Relaxed structures: In2SbAs

Hydrostatic pressure was applied to In2SbAs. The atoms and the lattice relaxed at each pressure.

In2SbAs (P-4m2), at 2 GPa, relaxed in PBE (VASP):
{"group": "P-4m2", "cell": {"a": 4.476, "c": 6.315}, "sites": [["As", "1b", 0.5, 0.5, 0], ["In", "2g", 0, 0.5, 0.7668], ["Sb", "1d", 0, 0, 0.5]]}

In2SbAs (P-4m2), at 6 GPa, relaxed in PBE (VASP):
{"group": "P-4m2", "cell": {"a": 4.377, "c": 6.174}, "sites": [["As", "1b", 0.5, 0.5, 0], ["In", "2g", 0, 0.5, 0.7675], ["Sb", "1d", 0, 0, 0.5]]}
